Relaxed structures: Ga4AlN3P2

In Ga4AlN3P2, one Ga atom in 12 (4-fold site) was replaced by Si, Zn or In. All runs used one cell of 30 atoms, in which the atoms and the lattice relaxed.

Ga4AlN3P2 (C2), relaxed in r2SCAN:
{"group": "C2", "cell": {"a": 10.798, "b": 4.882, "c": 7.63, "beta": 134.61}, "sites": [["Al", "2a", 0, 0.0834, 0], ["Ga", "4c", 0.0674, 0.4944, 0.7592], ["Ga", "4c", 0.1868, 0.9685, 0.567], ["N", "2b", 0, 0.7442, 0.5], ["N", "4c", 0.1094, 0.2456, 0.3102], ["P", "4c", 0.1978, 0.7527, 0.1067]]}

Ga4AlN3P2 (C2), relaxed in r2SCAN+D3(BJ):
{"group": "C2", "cell": {"a": 10.756, "b": 4.864, "c": 7.602, "beta": 134.61}, "sites": [["Al", "2a", 0, 0.084, 0], ["Ga", "4c", 0.0674, 0.4943, 0.7592], ["Ga", "4c", 0.1867, 0.9683, 0.5667], ["N", "2b", 0, 0.7444, 0.5], ["N", "4c", 0.1096, 0.2455, 0.3105], ["P", "4c", 0.1976, 0.7526, 0.1066]]}

Ga4AlN3P2 (C2), relaxed in HSE06:
{"group": "C2", "cell": {"a": 10.786, "b": 4.883, "c": 7.622, "beta": 134.51}, "sites": [["Al", "2a", 0, 0.0849, 0], ["Ga", "4c", 0.0669, 0.4942, 0.7586], ["Ga", "4c", 0.1866, 0.9678, 0.5664], ["N", "2b", 0, 0.7441, 0.5], ["N", "4c", 0.1096, 0.2455, 0.3107], ["P", "4c", 0.1973, 0.753, 0.1065]]}

Ga4AlN3P2 (C2), relaxed in r2SCAN0:
{"group": "C2", "cell": {"a": 10.738, "b": 4.857, "c": 7.591, "beta": 134.58}, "sites": [["Al", "2a", 0, 0.0848, 0], ["Ga", "4c", 0.0668, 0.4943, 0.7584], ["Ga", "4c", 0.1865, 0.968, 0.5663], ["N", "2b", 0, 0.7441, 0.5], ["N", "4c", 0.1098, 0.2458, 0.311], ["P", "4c", 0.1977, 0.7525, 0.1066]]}

Si substituting for Ga (4-fold site) in Ga4AlN3P2 (C2), 1 in 12, relaxed in r2SCAN:
30
Lattice="-5.4087 0.0281 -5.3968 5.4069 -0.0156 -5.3949 5.4375 -7.3313 0.0097" pbc="T T T"
Ga 2.022 -2.415 -9.519
N 0.508 -1.19 -9.132
Ga 4.344 -4.723 -8.455
N 2.716 -3.613 -8.108
Ga 6.482 -7.204 -7.715
Ga 1.072 -4.713 -7.742
N -0.448 -3.64 -7.053
N 4.815 -6.189 -7.016
Si 3.429 -7.296 -6.696
Ga 3.393 -2.414 -6.692
P 1.668 -6.146 -6.004
P 6.975 -3.714 -5.997
P 1.593 -1.227 -5.938
Al 5.379 -5.292 -5.375
Al 0.016 -2.828 -5.395
Al 5.422 -0.423 -5.404
P -1.577 -1.186 -4.886
P 9.297 -6.134 -4.829
P 3.834 -3.654 -4.794
Ga 7.465 -7.27 -4.064
Ga 2.03 -4.86 -4.088
N 5.91 -6.081 -3.723
N 0.487 -3.639 -3.726
Ga 4.374 -7.165 -3.048
Ga 4.414 -2.293 -3.02
N 2.706 -6.079 -2.691
N 2.804 -1.087 -2.584
Ga 1.044 -2.275 -2.338
N -0.483 -1.192 -1.685
Ga 3.409 -4.861 -1.301

Si substituting for Ga (4-fold site) in Ga4AlN3P2 (C2), 1 in 12, relaxed in PBEsol:
30
Lattice="-5.3693 0.0306 -5.393 5.3907 -0.0181 -5.4143 5.413 -7.3235 -0.0021" pbc="T T T"
Ga 2.033 -2.414 -9.535
N 0.529 -1.189 -9.134
Ga 4.348 -4.714 -8.465
N 2.721 -3.61 -8.125
Ga 1.085 -4.702 -7.759
Ga 6.467 -7.193 -7.741
N 4.806 -6.185 -7.052
N -0.434 -3.635 -7.072
Si 3.419 -7.288 -6.714
Ga 3.389 -2.412 -6.712
P 1.665 -6.133 -6.012
P 6.943 -3.712 -6.017
P 1.594 -1.221 -5.946
Al 5.362 -5.309 -5.396
Al 0.03 -2.84 -5.401
Al 5.406 -0.445 -5.424
P 9.279 -6.121 -4.858
P -1.552 -1.183 -4.894
P 3.838 -3.648 -4.815
Ga 7.447 -7.255 -4.085
Ga 2.034 -4.848 -4.096
N 5.896 -6.077 -3.732
N 0.504 -3.628 -3.719
Ga 4.36 -7.153 -3.06
Ga 4.394 -2.291 -3.031
N 2.7 -6.071 -2.702
N 2.783 -1.094 -2.6
Ga 1.053 -2.266 -2.343
N -0.48 -1.191 -1.7
Ga 3.391 -4.852 -1.311

Si substituting for Ga (4-fold site) in Ga4AlN3P2 (C2), 1 in 12, relaxed in r2SCAN+D3(BJ):
30
Lattice="-5.3967 0.025 -5.3787 5.3827 -0.0152 -5.3647 5.4171 -7.3014 0.0139" pbc="T T T"
Ga 2.005 -2.404 -9.473
N 0.495 -1.187 -9.088
Ga 4.317 -4.711 -8.413
N 2.699 -3.602 -8.069
Ga 6.45 -7.176 -7.675
Ga 1.06 -4.697 -7.709
N 4.792 -6.16 -6.983
N -0.455 -3.629 -7.025
Si 3.412 -7.268 -6.665
Ga 3.374 -2.402 -6.661
P 1.653 -6.123 -5.976
P 6.943 -3.693 -5.963
P 1.578 -1.225 -5.909
Al 0.008 -2.823 -5.37
Al 5.397 -0.425 -5.374
Al 5.355 -5.27 -5.346
P -1.575 -1.182 -4.864
P 9.256 -6.112 -4.8
P 3.815 -3.637 -4.769
Ga 2.016 -4.842 -4.069
Ga 7.428 -7.245 -4.037
N 5.882 -6.055 -3.7
N 0.477 -3.632 -3.708
Ga 4.352 -7.136 -3.029
Ga 4.395 -2.282 -2.999
N 2.691 -6.055 -2.676
N 2.793 -1.085 -2.569
Ga 1.04 -2.263 -2.335
N -0.483 -1.187 -1.681
Ga 3.394 -4.84 -1.293

Si substituting for Ga (4-fold site) in Ga4AlN3P2 (C2), 1 in 12, relaxed in HSE06:
30
Lattice="-5.4085 0.0287 -5.4012 5.4111 -0.0153 -5.4037 5.4397 -7.3301 0.008" pbc="T T T"
Ga 2.029 -2.409 -9.527
N 0.516 -1.186 -9.14
Ga 4.348 -4.723 -8.466
N 2.722 -3.612 -8.12
Ga 1.077 -4.709 -7.754
Ga 6.486 -7.201 -7.725
N -0.445 -3.642 -7.063
N 4.818 -6.183 -7.03
Si 3.438 -7.294 -6.712
Ga 3.396 -2.41 -6.707
P 1.673 -6.149 -6.012
P 6.974 -3.712 -6.006
P 1.589 -1.231 -5.939
Al 5.381 -5.295 -5.381
Al 0.016 -2.837 -5.401
Al 5.428 -0.434 -5.414
P -1.569 -1.184 -4.899
P 9.306 -6.139 -4.845
P 3.841 -3.65 -4.801
Ga 7.465 -7.269 -4.061
Ga 2.031 -4.858 -4.087
N 5.912 -6.075 -3.725
N 0.487 -3.639 -3.727
Ga 4.378 -7.161 -3.05
Ga 4.423 -2.285 -3.015
N 2.705 -6.08 -2.695
N 2.809 -1.086 -2.586
Ga 1.043 -2.268 -2.349
N -0.485 -1.191 -1.691
Ga 3.409 -4.859 -1.31

Zn substituting for Ga (4-fold site) in Ga4AlN3P2 (C2), 1 in 12, spin-polarized, relaxed in r2SCAN:
30
Lattice="-5.3361 -0.0348 -5.4258 5.3936 0.0183 -5.4836 5.3286 -7.3067 -0.0401" pbc="T T T"
Ga 2.064 -2.426 -9.591
N 0.515 -1.226 -9.208
Ga 4.364 -4.721 -8.574
N 2.709 -3.65 -8.188
Ga 6.399 -7.139 -7.874
Ga 1.081 -4.762 -7.819
N 4.922 -6.018 -7.2
N -0.464 -3.668 -7.135
Zn 3.406 -7.32 -6.88
Ga 3.366 -2.42 -6.784
P 6.928 -3.639 -6.06
P 1.562 -1.219 -6.063
P 1.526 -6.159 -5.986
Al 5.38 -5.29 -5.501
Al -0.012 -2.822 -5.468
Al 5.393 -0.453 -5.479
P 9.209 -6.077 -4.944
P 3.823 -3.684 -4.899
P -1.586 -1.181 -4.861
Ga 2.057 0 -4.155
Ga 1.999 -4.84 -4.147
N 5.872 -6.067 -3.795
N 0.469 -3.616 -3.787
Ga 4.312 -7.154 -3.12
Ga 4.313 -2.285 -3.116
N 2.657 -1.234 -2.787
N 2.671 -6.054 -2.742
Ga 1.04 -2.292 -2.381
N -0.497 -1.213 -1.685
Ga 3.331 -4.842 -1.337

Zn substituting for Ga (4-fold site) in Ga4AlN3P2 (C2), 1 in 12, spin-polarized, relaxed in PBEsol:
30
Lattice="-5.3146 -0.0296 -5.4292 5.3713 0.0155 -5.4864 5.3123 -7.2995 -0.0382" pbc="T T T"
Ga 2.065 -2.42 -9.592
N 0.521 -1.22 -9.205
Ga 4.346 -4.712 -8.574
N 2.698 -3.644 -8.191
Ga 6.377 -7.129 -7.882
Ga 1.074 -4.753 -7.818
N 4.897 -6.016 -7.21
N -0.468 -3.656 -7.146
Zn 3.381 -7.301 -6.877
Ga 3.351 -2.416 -6.789
P 6.89 -3.636 -6.055
P 1.549 -1.21 -6.06
P 1.523 -6.144 -5.993
Al 5.356 -5.308 -5.502
Al -0.012 -2.835 -5.467
Al 5.378 -0.469 -5.485
P 9.186 -6.068 -4.952
P 3.822 -3.672 -4.903
P -1.567 -1.172 -4.878
Ga 7.365 -7.295 -4.188
Ga 1.997 -4.837 -4.153
N 5.854 -6.062 -3.788
N 0.475 -3.612 -3.779
Ga 4.3 -7.149 -3.119
Ga 4.299 -2.277 -3.109
N 2.65 -1.229 -2.782
N 2.665 -6.048 -2.745
Ga 1.039 -2.288 -2.386
N -0.496 -1.212 -1.694
Ga 3.316 -4.836 -1.343

Zn substituting for Ga (4-fold site) in Ga4AlN3P2 (C2), 1 in 12, spin-polarized, relaxed in r2SCAN+D3(BJ):
30
Lattice="-5.3141 -0.035 -5.407 5.3716 0.0185 -5.4647 5.3063 -7.2779 -0.0402" pbc="T T T"
Ga 2.055 -2.416 -9.557
N 0.514 -1.222 -9.173
Ga 4.345 -4.701 -8.544
N 2.697 -3.636 -8.159
Ga 6.373 -7.111 -7.849
Ga 1.078 -4.744 -7.791
N 4.901 -5.994 -7.176
N -0.461 -3.654 -7.111
Zn 3.391 -7.29 -6.858
Ga 3.352 -2.41 -6.76
P 1.52 -6.137 -5.965
P 6.898 -3.624 -6.038
P 1.554 -1.213 -6.042
Al 5.358 -5.272 -5.482
Al 5.371 -0.455 -5.46
Al -0.014 -2.811 -5.45
P 9.174 -6.053 -4.928
P 3.808 -3.669 -4.882
P -1.581 -1.173 -4.846
Ga 1.989 -4.82 -4.134
Ga 2.05 0.002 -4.141
N 5.848 -6.043 -3.78
N 0.466 -3.6 -3.773
Ga 4.294 -7.125 -3.108
Ga 4.296 -2.276 -3.103
N 2.646 -1.23 -2.777
N 2.659 -6.031 -2.733
Ga 1.035 -2.283 -2.374
N -0.496 -1.208 -1.681
Ga 3.317 -4.823 -1.332

Zn substituting for Ga (4-fold site) in Ga4AlN3P2 (C2), 1 in 12, spin-polarized, relaxed in HSE06:
30
Lattice="-5.3232 -0.0406 -5.4272 5.3964 0.0199 -5.5004 5.3185 -7.3025 -0.0507" pbc="T T T"
Ga 2.068 -2.428 -9.606
N 0.525 -1.235 -9.217
Ga 4.373 -4.714 -8.595
N 2.716 -3.652 -8.207
Ga 6.402 -7.132 -7.905
Ga 1.091 -4.762 -7.84
N 4.932 -6.01 -7.226
N -0.452 -3.675 -7.148
Zn 3.423 -7.321 -6.922
Ga 3.372 -2.419 -6.806
P 6.924 -3.636 -6.08
P 1.563 -1.221 -6.077
P 1.511 -6.168 -5.982
Al 5.383 -5.294 -5.521
Al -0.011 -2.824 -5.48
Al 5.389 -0.472 -5.491
P 9.213 -6.076 -4.967
P 3.827 -3.688 -4.918
P -1.588 -1.175 -4.865
Ga 2.061 0.001 -4.168
Ga 1.997 -4.831 -4.147
N 5.869 -6.065 -3.807
N 0.469 -3.611 -3.794
Ga 4.309 -7.144 -3.129
Ga 4.313 -2.288 -3.126
N 2.669 -6.049 -2.75
N 2.657 -1.238 -2.804
Ga 1.039 -2.286 -2.391
N -0.498 -1.214 -1.69
Ga 3.329 -4.839 -1.345

Zn substituting for Ga (4-fold site) in Ga4AlN3P2 (C2), 1 in 12, spin-polarized, relaxed in r2SCAN0:
30
Lattice="-5.3031 -0.0408 -5.4023 5.3686 0.0204 -5.4679 5.2941 -7.2637 -0.0467" pbc="T T T"
Ga 2.052 -2.415 -9.555
N 0.515 -1.23 -9.166
Ga 4.347 -4.69 -8.548
N 2.698 -3.632 -8.163
Ga 6.368 -7.096 -7.858
Ga 1.082 -4.735 -7.802
N 4.904 -5.98 -7.186
N -0.453 -3.658 -7.111
Ga 3.351 -2.406 -6.769
Zn -1.885 -0.025 -6.84
P 6.894 -3.614 -6.045
P 1.556 -1.212 -6.045
P 1.498 -6.13 -5.948
Al 5.356 -5.265 -5.488
Al -0.017 -2.804 -5.45
Al 5.36 -0.471 -5.457
P 9.166 -6.041 -4.933
P 3.801 -3.667 -4.888
P -1.59 -1.164 -4.84
Ga 1.984 -4.804 -4.121
Ga 2.05 0.002 -4.146
N 5.84 -6.033 -3.781
N 0.463 -3.592 -3.773
Ga 4.287 -7.107 -3.11
Ga 4.291 -2.279 -3.107
N 2.642 -1.231 -2.788
N 2.655 -6.017 -2.733
Ga 1.032 -2.275 -2.378
N -0.497 -1.208 -1.683
Ga 3.314 -4.815 -1.335

In substituting for Ga (4-fold site) in Ga4AlN3P2 (C2), 1 in 12, relaxed in r2SCAN:
30
Lattice="-5.4148 -0.0188 -5.4409 5.4505 0.0124 -5.4765 5.4114 -7.3608 -0.0222" pbc="T T T"
Ga 2.056 -2.435 -9.58
N 0.507 -1.216 -9.224
Ga 4.416 -4.739 -8.588
N 2.728 -3.673 -8.184
Ga 6.522 -7.192 -7.872
Ga 1.057 -4.761 -7.833
N 5.075 -6.016 -7.197
N -0.496 -3.667 -7.161
In 3.401 -7.34 -6.777
Ga 3.401 -2.429 -6.787
P 7.043 -3.646 -6.056
P 1.566 -1.246 -6.084
P 1.451 -6.103 -5.999
Al 5.498 -5.274 -5.483
Al 0.02 -2.883 -5.472
Al 5.413 -0.404 -5.458
P 9.257 -6.146 -4.889
P 3.873 -3.718 -4.916
P -1.527 -1.311 -4.75
Ga 2.024 0.004 -4.189
Ga 2.051 -4.873 -4.136
N 5.927 -6.107 -3.79
N 0.502 -3.669 -3.781
Ga 4.396 -7.195 -3.086
Ga 4.369 -2.325 -3.145
N 2.658 -1.29 -2.85
N 2.736 -6.102 -2.74
Ga 1.023 -2.322 -2.383
N -0.498 -1.214 -1.667
Ga 3.387 -4.88 -1.317

In substituting for Ga (4-fold site) in Ga4AlN3P2 (C2), 1 in 12, relaxed in PBEsol:
30
Lattice="-5.3907 -0.018 -5.4403 5.4364 0.0128 -5.4861 5.3926 -7.3469 -0.0265" pbc="T T T"
Ga 2.06 -2.426 -9.587
N 0.517 -1.213 -9.224
Ga 4.407 -4.727 -8.596
N 2.727 -3.665 -8.194
Ga 6.505 -7.176 -7.889
Ga 1.063 -4.748 -7.847
N 5.059 -6.007 -7.214
N -0.489 -3.662 -7.177
In 3.387 -7.322 -6.778
Ga 3.393 -2.421 -6.799
P 7.02 -3.634 -6.065
P 1.558 -1.24 -6.087
P 1.437 -6.084 -6
Al 5.486 -5.278 -5.492
Al 0.028 -2.895 -5.48
Al 5.398 -0.42 -5.467
P 9.235 -6.131 -4.906
P 3.872 -3.706 -4.927
P -1.506 -1.308 -4.754
Ga 7.415 -7.34 -4.217
Ga 2.052 -4.861 -4.137
N 5.912 -6.096 -3.79
N 0.507 -3.662 -3.776
Ga 4.384 -7.177 -3.087
Ga 4.356 -2.315 -3.146
N 2.655 -1.284 -2.851
N 2.729 -6.092 -2.744
Ga 1.021 -2.314 -2.39
N -0.497 -1.212 -1.677
Ga 3.376 -4.869 -1.325

In substituting for Ga (4-fold site) in Ga4AlN3P2 (C2), 1 in 12, relaxed in r2SCAN+D3(BJ):
30
Lattice="-5.394 -0.0188 -5.422 5.4289 0.0126 -5.4568 5.39 -7.3332 -0.0217" pbc="T T T"
Ga 2.046 -2.425 -9.546
N 0.504 -1.211 -9.19
Ga 4.397 -4.72 -8.557
N 2.716 -3.66 -8.155
Ga 6.497 -7.165 -7.847
Ga 1.053 -4.743 -7.807
N 5.056 -5.993 -7.173
N -0.494 -3.654 -7.137
In 3.387 -7.312 -6.753
Ga 3.388 -2.419 -6.763
P 1.558 -1.241 -6.063
P 1.442 -6.079 -5.977
P 7.015 -3.631 -6.033
Al 5.477 -5.257 -5.463
Al 0.02 -2.875 -5.454
Al 5.391 -0.405 -5.438
P 9.22 -6.122 -4.871
P 3.859 -3.703 -4.899
P -1.52 -1.306 -4.732
Ga 2.015 0.004 -4.175
Ga 2.043 -4.855 -4.12
N 5.904 -6.084 -3.774
N 0.5 -3.655 -3.766
Ga 4.378 -7.167 -3.073
Ga 4.351 -2.316 -3.132
N 2.648 -1.286 -2.84
N 2.726 -6.08 -2.73
Ga 1.018 -2.313 -2.375
N -0.496 -1.209 -1.662
Ga 3.374 -4.861 -1.312

In substituting for Ga (4-fold site) in Ga4AlN3P2 (C2), 1 in 12, relaxed in HSE06:
30
Lattice="-5.4028 -0.0184 -5.4395 5.4474 0.0124 -5.4841 5.4041 -7.3608 -0.0264" pbc="T T T"
Ga 2.059 -2.433 -9.585
N 0.515 -1.215 -9.228
Ga 4.417 -4.736 -8.593
N 2.731 -3.671 -8.192
Ga 6.517 -7.189 -7.885
Ga 1.062 -4.757 -7.843
N 5.067 -6.02 -7.205
N -0.488 -3.668 -7.168
In 3.4 -7.338 -6.778
Ga 3.404 -2.427 -6.798
P 7.035 -3.648 -6.065
P 1.565 -1.247 -6.087
P 1.45 -6.104 -6.004
Al 5.495 -5.282 -5.491
Al 0.026 -2.891 -5.476
Al 5.41 -0.412 -5.466
P 9.252 -6.147 -4.902
P 3.876 -3.718 -4.923
P -1.516 -1.313 -4.755
Ga 7.427 -7.356 -4.215
Ga 2.05 -4.872 -4.137
N 5.922 -6.107 -3.795
N 0.505 -3.669 -3.781
Ga 4.392 -7.192 -3.088
Ga 4.366 -2.32 -3.146
N 2.661 -1.284 -2.847
N 2.734 -6.102 -2.744
Ga 1.024 -2.318 -2.389
N -0.496 -1.213 -1.671
Ga 3.386 -4.879 -1.324

In substituting for Ga (4-fold site) in Ga4AlN3P2 (C2), 1 in 12, relaxed in r2SCAN0:
30
Lattice="-5.3834 -0.0186 -5.4151 5.4191 0.0124 -5.4508 5.3802 -7.3222 -0.0222" pbc="T T T"
Ga 2.042 -2.421 -9.532
N 0.504 -1.209 -9.176
Ga 4.39 -4.712 -8.544
N 2.712 -3.653 -8.147
Ga 6.484 -7.151 -7.839
Ga 1.051 -4.734 -7.8
N 5.042 -5.988 -7.166
N -0.492 -3.649 -7.132
Ga 3.384 -2.415 -6.76
In 3.381 -7.301 -6.744
P 1.557 -1.239 -6.055
P 1.444 -6.07 -5.971
P 7.002 -3.626 -6.028
Al 5.466 -5.254 -5.458
Al 0.021 -2.875 -5.447
Al 5.382 -0.408 -5.433
P 9.203 -6.112 -4.867
P 3.851 -3.697 -4.893
P -1.518 -1.303 -4.73
Ga 2.011 0.004 -4.164
Ga 2.037 -4.847 -4.112
N 5.893 -6.076 -3.768
N 0.499 -3.65 -3.759
Ga 4.37 -7.155 -3.068
Ga 4.344 -2.31 -3.127
N 2.646 -1.279 -2.833
N 2.72 -6.07 -2.727
Ga 1.018 -2.307 -2.376
N -0.495 -1.208 -1.664
Ga 3.37 -4.853 -1.315
